Relaxed structures: KZnF3

Biaxial strain was applied to KZnF3 in the (001) plane. Positive strain is tensile. The atoms and the rest of the lattice relaxed, so that the only stress is the imposed one.

KZnF3 (Pm-3m), -1.5% biaxial strain in the (001) plane, relaxed in r2SCAN (VASP):
{"group": "P4/mmm", "cell": {"a": 3.989, "c": 4.097}, "sites": [["F", "1c", 0.5, 0.5, 0], ["F", "2e", 0, 0.5, 0.5], ["K", "1a", 0, 0, 0], ["Zn", "1d", 0.5, 0.5, 0.5]]}

KZnF3 (Pm-3m), -1.5% biaxial strain in the (001) plane, relaxed in PBEsol (Quantum ESPRESSO):
{"group": "P4/mmm", "cell": {"a": 3.989, "c": 4.098}, "sites": [["F", "1c", 0.5, 0.5, 0], ["F", "2e", 0, 0.5, 0.5], ["K", "1a", 0, 0, 0], ["Zn", "1d", 0.5, 0.5, 0.5]]}

KZnF3 (Pm-3m), +1.5% biaxial strain in the (001) plane, relaxed in r2SCAN (VASP):
{"group": "P4/mmm", "cell": {"a": 4.111, "c": 4.008}, "sites": [["F", "1c", 0.5, 0.5, 0], ["F", "2e", 0, 0.5, 0.5], ["K", "1a", 0, 0, 0], ["Zn", "1d", 0.5, 0.5, 0.5]]}

KZnF3 (Pm-3m), +1.5% biaxial strain in the (001) plane, relaxed in PBEsol (Quantum ESPRESSO):
{"group": "P4/mmm", "cell": {"a": 4.11, "c": 4.006}, "sites": [["F", "1c", 0.5, 0.5, 0], ["F", "2e", 0, 0.5, 0.5], ["K", "1a", 0, 0, 0], ["Zn", "1d", 0.5, 0.5, 0.5]]}

KZnF3 (Pm-3m), +3% biaxial strain in the (001) plane, relaxed in r2SCAN (VASP):
{"group": "P4/mmm", "cell": {"a": 4.172, "c": 3.969}, "sites": [["F", "1c", 0.5, 0.5, 0], ["F", "2e", 0, 0.5, 0.5], ["K", "1a", 0, 0, 0], ["Zn", "1d", 0.5, 0.5, 0.5]]}

KZnF3 (Pm-3m), +3% biaxial strain in the (001) plane, relaxed in PBEsol (Quantum ESPRESSO):
{"group": "P4/mmm", "cell": {"a": 4.171, "c": 3.966}, "sites": [["F", "1c", 0.5, 0.5, 0], ["F", "2e", 0, 0.5, 0.5], ["K", "1a", 0, 0, 0], ["Zn", "1d", 0.5, 0.5, 0.5]]}

KZnF3 (Pm-3m), +3% biaxial strain in the (001) plane, other dimensions held, relaxed in r2SCAN (VASP):
{"group": "P4/mmm", "cell": {"a": 4.172, "c": 4.05}, "sites": [["F", "1c", 0.5, 0.5, 0], ["F", "2e", 0, 0.5, 0.5], ["K", "1a", 0, 0, 0], ["Zn", "1d", 0.5, 0.5, 0.5]]}

KZnF3 (Pm-3m), +3% biaxial strain in the (001) plane, other dimensions held, relaxed in PBEsol (Quantum ESPRESSO):
{"group": "P4/mmm", "cell": {"a": 4.171, "c": 4.049}, "sites": [["F", "1c", 0.5, 0.5, 0], ["F", "2e", 0, 0.5, 0.5], ["K", "1a", 0, 0, 0], ["Zn", "1d", 0.5, 0.5, 0.5]]}
